Relaxed structures: InSb

Biaxial strain was applied to InSb in the (111) plane. Positive strain is tensile. The atoms and the rest of the lattice relaxed, so that the only stress is the imposed one.

InSb (F-43m), -2% biaxial strain in the (111) plane, relaxed in PBE (VASP):
{"group": "R3m", "cell": {"a": 4.599, "c": 11.627}, "sites": [["In", "3a", 0, 0, 0.0017], ["Sb", "3a", 0, 0, 0.2483]]}

InSb (F-43m), -1% biaxial strain in the (111) plane, relaxed in PBE (VASP):
{"group": "R3m", "cell": {"a": 4.645, "c": 11.56}, "sites": [["In", "3a", 0, 0, 0.9991], ["Sb", "3a", 0, 0, 0.7509]]}

InSb (F-43m), +1% biaxial strain in the (111) plane, relaxed in PBE (VASP):
{"group": "R3m", "cell": {"a": 4.739, "c": 11.426}, "sites": [["In", "3a", 0, 0, 0.0009], ["Sb", "3a", 0, 0, 0.7491]]}

InSb (F-43m), +2% biaxial strain in the (111) plane, relaxed in PBE (VASP):
{"group": "R3m", "cell": {"a": 4.786, "c": 11.366}, "sites": [["In", "3a", 0, 0, 0.0016], ["Sb", "3a", 0, 0, 0.7484]]}

InSb (F-43m), +2% biaxial strain in the (111) plane, other dimensions held, relaxed in PBE (VASP):
{"group": "R3m", "cell": {"a": 4.786, "c": 11.494}, "sites": [["In", "3a", 0, 0, 0.001], ["Sb", "3a", 0, 0, 0.749]]}
